Fe3TeO6 (R-3)

The starting structure is that of Mn3TeO6 (R-3), with Mn replaced by Fe.

Method
VASP relaxed the atoms and the lattice in PBE+U, with PBE PAW potentials (O, Fe_pv, Te), a 520 eV cutoff, Gaussian smearing of 0.05 eV, U = 5.3 eV on Fe d and 4×4×4 k-points along the computed cell's own vectors. r2SCAN was run once at that geometry, with no U, from the same starting spins. The spins are collinear and spin–orbit coupling is left out, so no moment has an orbital part. An atom's moment is the part within a sphere round it, so the atoms' moments needn't add up to the cell's. In a test, such moments on V to Ni lay typically 0.2 to 0.4 μB from measured ordered moments. In a test, a search of spin orders like the one below ended with antiparallel spins for three in four known antiferromagnets, and with parallel ones for seven in eight ferromagnets.

Computing times, on virtual CPUs of a shared Intel Xeon server
Method | k-points | Work | Runs | Total CPU time
PBE+U (VASP) | 4×4×4 | 1 cell of 20 atoms, relaxed | 10 | 20 h
r2SCAN (VASP) | 4×4×4 | 1 cell of 20 atoms, fixed geometry | 1 | 2.6 h
A total includes any relaxation, mostly from another method's geometry, and further runs for band edges, spin states, other properties or references, whose cells and meshes can differ.

The PBE+U formation energy is against the pure elements, each relaxed by the same method but with no U on Fe. It includes the fitted corrections of Wang et al. (2021) that the Materials Project uses: −0.687 eV for each O and −2.256 eV for each Fe. In a test on known compounds, such values lay typically 0.05 eV per atom from measured enthalpies, and over 0.18 in one case of ten. It doesn't show whether the crystal is stable against other compounds.

Structure
The crystal is trigonal (R-3). Its 20-atom cell in JSON:
{"lattice_angstrom": [[4.386, 2.5322, 3.6222], [-4.386, 2.5322, 3.6222], [0.0, -5.0645, 3.6222]], "species": ["O", "O", "O", "O", "O", "O", "O", "O", "O", "O", "O", "O", "Fe", "Fe", "Fe", "Fe", "Fe", "Fe", "Te", "Te"], "fractional": [[0.9487, 0.0912, 0.2968], [0.2968, 0.9487, 0.0912], [0.0912, 0.2968, 0.9487], [0.0513, 0.9088, 0.7032], [0.7032, 0.0513, 0.9088], [0.9088, 0.7032, 0.0513], [0.2009, 0.5726, 0.4318], [0.4318, 0.2009, 0.5726], [0.4274, 0.5682, 0.7991], [0.5682, 0.7991, 0.4274], [0.7991, 0.4274, 0.5682], [0.5726, 0.4318, 0.2009], [0.5609, 0.7423, 0.0499], [0.7423, 0.0499, 0.5609], [0.9501, 0.4391, 0.2577], [0.2577, 0.9501, 0.4391], [0.4391, 0.2577, 0.9501], [0.0499, 0.5609, 0.7423], [0.5, 0.5, 0.5], [0.0, 0.0, 0.0]]}

Spin moments in μB, in the same order of atoms:
PBE+U: 0.02 −0.02 −0.02 −0.02 0.02 0.02 −0.01 −0.01 −0.01 0.01 0.01 0.01 3.75 3.74 3.74 −3.74 −3.75 −3.74 0.00 0.00
r2SCAN: 0.05 −0.03 −0.05 −0.05 0.03 0.05 −0.02 −0.01 −0.02 0.01 0.02 0.02 3.66 3.64 3.64 −3.64 −3.66 −3.64 0.00 0.00

Results
Net spin moment of the 20-atom cell: PBE+U gives 0.00 μB, r2SCAN gives 0.00 μB
Formation energy: PBE+U gives −1.591 eV/atom
Volume: PBE+U gives 12.07 Å³ per atom

In PBE+U the state given has antiparallel spins that cancel, and a gap at the computed k-points. Its spins started with sizes of 5 μB on Fe. The crystal was first relaxed from a start with parallel spins, and two other patterns of signs were then tried at that geometry. The lower lay 5 meV per atom of Fe below the first state, so it was relaxed in its turn and is the one given. The first had parallel spins, with a net moment of 24.00 μB for this cell. So small a difference leaves the true order open. The relaxation kept the symmetry of the atoms and their starting spins. Any distortions of under 0.02 Å were then averaged out.